Relaxed structures: SiC

The amount of P in SiC was varied, by putting it in place of one Si atom (site 3 of 4) in cells of 48 and 16 atoms. In each cell the atoms and the lattice relaxed.

P substituting for Si (site 3 of 4) in SiC (P63mc), 4.17% P, relaxed in PBE (VASP):
{"group": "P31m", "cell": {"a": 5.354, "c": 20.195}, "sites": [["C", "1a", 0, 0, 0.0907], ["C", "1a", 0, 0, 0.594], ["C", "2b", "1/3", "2/3", 0.094], ["C", "2b", "1/3", "2/3", 0.594], ["C", "3c", 0, 0.3229, 0.9702], ["C", "3c", 0, 0.3331, 0.7193], ["C", "3c", 0, 0.3335, 0.3435], ["C", "3c", 0, 0.6658, 0.8451], ["C", "3c", 0, 0.6667, 0.4687], ["C", "3c", 0, 0.668, 0.2179], ["P", "1a", 0, 0, 0.0007], ["Si", "1a", 0, 0, 0.4999], ["Si", "2b", "1/3", "2/3", 0.0018], ["Si", "2b", "1/3", "2/3", 0.4999], ["Si", "3c", 0, 0.3317, 0.8754], ["Si", "3c", 0, 0.3333, 0.6249], ["Si", "3c", 0, 0.3336, 0.2493], ["Si", "3c", 0, 0.6648, 0.1245], ["Si", "3c", 0, 0.6663, 0.7504], ["Si", "3c", 0, 0.6667, 0.3747]]}

P substituting for Si (site 3 of 4) in SiC (P63mc), 12.5% P, relaxed in PBE (VASP):
16
Lattice="1.5482 -2.6815 0 1.5482 2.6815 0 0 0 20.0321" pbc="T T T"
P 0 0 0.029
C 0 0 1.813
Si 1.548 -0.894 2.444
C 1.548 -0.894 4.32
Si 1.548 0.894 4.966
C 1.548 0.894 6.857
Si 1.548 -0.894 7.498
C 1.548 -0.894 9.386
Si 0 0 10.016
C 0 0 11.914
Si 1.548 0.894 12.528
C 1.548 0.894 14.44
Si 1.548 -0.894 15.048
C 1.548 -0.894 16.977
Si 1.548 0.894 17.559
C 1.548 0.894 19.495
